MgGd4Ru (F-43m)

The starting structure is Materials Project mp-1213042.

Method
VASP relaxed the atoms and the lattice in PBE+U, with PBE PAW potentials (Mg, Ru_pv, Gd), a 520 eV cutoff, Gaussian smearing of 0.1 eV, U = 6 eV on Gd f and 3×3×3 k-points along the computed cell's own vectors. The spins are collinear and spin–orbit coupling is left out, so no moment has an orbital part. An atom's moment is the part within a sphere round it, so the atoms' moments needn't add up to the cell's.

Computing times, on virtual CPUs of a shared server
Method | k-points | Work | Runs | Total CPU time
PBE+U (VASP) | 3×3×3 | 1 cell of 24 atoms, relaxed | 2 | 12 h
A total includes any relaxation, mostly from another method's geometry, and further runs for band edges, spin states, other properties or references, whose cells and meshes can differ.

The PBE+U formation energy is against the pure elements, each relaxed by the same method, and has no fitted corrections. In a test on known compounds, such values lay typically 0.05 eV per atom from measured enthalpies, and over 0.18 in one case of ten. It doesn't show whether the crystal is stable against other compounds.

Results
Net spin moment of the 24-atom cell: PBE+U gives 120.57 μB
Formation energy: PBE+U gives −0.188 eV/atom
Volume: PBE+U gives 28.08 Å³ per atom

In PBE+U the state given has parallel spins, and no gap or one of under 0.1 eV. Its spins started with sizes of 7 μB on Gd. The crystal was relaxed from a start with parallel spins. No other order was tried, so the true one is left open. The relaxation kept the symmetry of the atoms and their starting spins. Any distortions of under 0.02 Å were then averaged out.

Structure
The crystal is cubic, F-43m (No. 216), with a = 13.917 Å. These and the sites are of the conventional cell, and the computed one has 24 atoms.

Element | Site | Position | Spin moment in PBE+U (μB)
Mg | 16e | 0.1711, 0.1711, 0.3289 | 0.00
Ru | 16e | 0.1128, 0.1128, 0.8872 | −0.31
Gd | 16e | 0.0934, 0.0934, 0.0934 | 7.01
Gd | 24g | 0.0601, 1/4, 3/4 | 7.00
Gd | 24f | 0, 0, 0.3100 | 7.09

Experiment
The measured lattice constant a is 13.814 Å (Tuncel et al., 2007; one of 2 reports), while PBE+U gives 13.917 Å.